Relaxed structures: ZrPtSi

One point defect at a time was put into ZrPtSi: Pt vacancy; Zr interstitial. The perfect cell has 24 atoms. Its lattice was held, and the atoms relaxed.

A neutral Pt vacancy in ZrPtSi (Pnma), 24-atom cell, relaxed in PBE (Quantum ESPRESSO):
23
Lattice="-6.6418 3.925 0 6.6418 3.925 0 0 -3.925 -7.6026" pbc="T T T"
Pt -2.345 -0.981 -7.102
Si 1.806 -0.981 -6.71
Si 1.717 2.944 -6.692
Zr -0.158 -2.931 -6.226
Zr -0.158 0.968 -6.226
Zr 3.173 0.944 -5.188
Zr -3.468 1.018 -5.188
Si -1.557 2.944 -4.796
Si -1.573 -0.981 -4.711
Pt 0.957 -0.981 -4.289
Pt 1.022 2.944 -4.278
Pt -0.966 0.999 -3.308
Pt -0.966 4.888 -3.308
Si 1.581 0.964 -2.88
Si 1.581 4.923 -2.88
Zr -3.128 2.944 -2.434
Zr 3.503 2.944 -2.44
Zr 0.156 2.944 -1.372
Zr 0.101 6.869 -1.367
Si -1.802 0.9 -0.877
Si -1.802 4.988 -0.877
Pt -4.303 4.904 -0.484
Pt 2.339 4.909 -0.484

A neutral Zr interstitial in ZrPtSi (Pnma), 24-atom cell, relaxed in PBE (Quantum ESPRESSO):
25
Lattice="-6.6418 3.925 0 6.6418 3.925 0 0 -3.925 -7.6026" pbc="T T T"
Pt 4.129 -0.988 -7.128
Pt -2.014 -0.867 -6.93
Zr -0.131 1.548 -6.87
Si 2.065 2.984 -6.837
Si 1.611 -0.964 -6.671
Zr -0.126 -3.065 -6.181
Zr 3.045 0.846 -5.225
Zr -3.436 0.894 -5.224
Zr -0.149 0.253 -4.887
Si -1.532 2.774 -4.719
Si 4.67 2.589 -4.555
Pt 1.011 2.821 -4.429
Pt -5.148 2.538 -4.123
Pt -1.001 4.756 -3.323
Pt -1.604 0.96 -2.947
Si 1.54 0.966 -2.867
Si 1.423 4.61 -2.797
Zr 3.335 2.83 -2.364
Zr -3.224 2.989 -2.335
Zr 0.065 6.967 -1.49
Zr 0.014 2.778 -1.386
Si -1.923 4.882 -1.017
Si -1.915 1.009 -0.604
Pt 2.209 4.87 -0.563
Pt 2.157 1.064 -0.487
